ZrVNb2N4 (P3m1)

ZrVNb2N4 was derived from ZrTaNb2N4 (P3m1; itself made from NbN by substitution) by replacing Ta by V.

Method
r2SCAN: meta-GGA DFT (our DFT code), gave the structure
HSE06: hybrid DFT (our DFT code), relaxed for itself
PBEsol: plane-wave DFT (our DFT code), relaxed for itself

Computing times, on virtual CPUs of a shared AMD EPYC server
Method | k-points | One run
r2SCAN (our DFT code) | 14×14×3 | 43 s on 1 CPU
PBEsol (our DFT code) | 14×14×3 | 28 s on 1 CPU
TPSS (VASP) | 14×14×3 | not given
OFR2 (VASP) | 14×14×3 | not given
HSE06 (our DFT code) | 11×11×3 | 53 s on 4 CPUs
One run is the wall time to compute the 8-atom cell from scratch, at fixed geometry with those k-points, plus any analysis of its bands, orbitals and charges, which differs between methods.

The resistivity is only the part that phonons cause in a perfect, ordered crystal, by the Boltzmann equation with harmonic phonons and no thermal expansion. In tests, half of 74 compounds measured 1.1 to 2 times r2SCAN's value, or 1.2 to 2.1 times PBEsol's, in part from their defects. A quarter measured more, carbides often several times as much, and a few about a third less than was computed. The mean over directions is the inverse of the mean conductivity, and is near a polycrystal's value. HSE06 tends to make a metal's bands too wide and its moments too large, so a GGA is often nearer to measurement. The density of states is a broadened average over interpolated bands, and can be 20% or more from the value at the Fermi level itself.

Structure
Trigonal, P3m1 (No. 156), with a = 2.973 Å, c = 10.933 Å
N 1b (1/3, 2/3, 0.2467), 1b (1/3, 2/3, 0.9964), 1b (1/3, 2/3, 0.7427), 1b (1/3, 2/3, 0.5148)
Zr 1a (0, 0, 0.3816)
Nb 1c (2/3, 1/3, 0.1244), 1a (0, 0, 0.8684)
V 1c (2/3, 1/3, 0.6249)

Properties
Property | r2SCAN | HSE06 | PBEsol
Formation energy (eV/atom) | −1.358 | −1.286 | −1.371
Volume per atom (Å³) | 10.46 | 10.25 | 10.24
Resistivity from phonons at 300 K (mean over directions), in μΩ cm | 40.7 | n/a | 28.9
Bulk modulus (GPa) | n/a | n/a | 314
Density of states at E_F (states/eV per atom) | 0.26 | 0.18 | 0.27
Shear modulus (GPa) | n/a | n/a | 180

It has no band gap in r2SCAN, and the states at the Fermi level are mainly Zr d, V d and Nb d. It has none in HSE06 either.

Stability
At 0 K, r2SCAN finds no imaginary vibration in a supercell of 400 atoms.